Monoclinic Na5VO5 from first principles

The starting structure is Materials Project mp-761026.

VASP relaxed the atoms and the lattice in PBE+U, with PBE PAW potentials (O, Na_pv, V_pv), a 520 eV cutoff, Gaussian smearing of 0.05 eV, U = 3.25 eV on V d and 5×5×3 k-points along the computed cell's own vectors. r2SCAN was run once at that geometry, with no U, from the same starting spins. The spins are collinear and spin–orbit coupling is left out, so no moment has an orbital part. An atom's moment is the part within a sphere round it, so the atoms' moments needn't add up to the cell's.

Computing times, on virtual CPUs of a shared Intel Xeon server
Method | k-points | Work | Runs | Total CPU time
PBE+U (VASP) | 5×5×3 | 1 cell of 22 atoms, relaxed | 4 | 85 min
r2SCAN (VASP) | 5×5×3 | 1 cell of 22 atoms, fixed geometry | 1 | 57 min
A total includes any relaxation, mostly from another method's geometry, and further runs for band edges, spin states, other properties or references, whose cells and meshes can differ.

The PBE+U formation energy is against the pure elements, each relaxed by the same method but with no U on V. It includes the fitted corrections of Wang et al. (2021) that the Materials Project uses: −0.687 eV for each O and −1.700 eV for each V. In a test on known compounds, such values lay typically 0.05 eV per atom from measured enthalpies, and over 0.18 in one case of ten. It doesn't show whether the crystal is stable against other compounds.

Net spin moment of the 22-atom cell: PBE+U gives 0.00 μB, r2SCAN gives 0.00 μB
Formation energy: PBE+U gives −2.012 eV/atom
Volume: PBE+U gives 13.62 Å³ per atom

In PBE+U the state given has no atom with a moment of 0.1 μB or more, and a gap at the computed k-points. Its spins started with sizes of 3 μB on V. The crystal was first relaxed from a start with parallel spins, and one other pattern of signs was then tried at that geometry. That ended with much the same moments as the first. An order that wasn't tried may lie lower. The relaxation kept the symmetry of the atoms and their starting spins. Any distortions of under 0.02 Å were then averaged out.

The crystal is monoclinic, C2/c (No. 15), with a = 6.235 Å, b = 10.098 Å, c = 9.967 Å, β = 107.3°. These and the sites are of the conventional cell, and the computed one has 22 atoms.

Element | Site | Position | Spin moment in PBE+U (μB) | Spin moment in r2SCAN (μB)
O | 8f | 0.1232, 0.1705, 0.1241 | 0.00 | 0.00
O | 8f | 0.2923, 0.1063, 0.3913 | 0.00 | 0.00
O | 4e | 0, 0.0843, 3/4 | 0.00 | 0.00
Na | 8f | 0.1746, 0.1538, 0.5812 | 0.00 | 0.00
Na | 8f | 0.1727, 0.3866, 0.0530 | 0.00 | 0.00
Na | 4e | 0, 0.6654, 1/4 | 0.00 | 0.00
V | 4e | 0, 0.0938, 1/4 | 0.00 | 0.00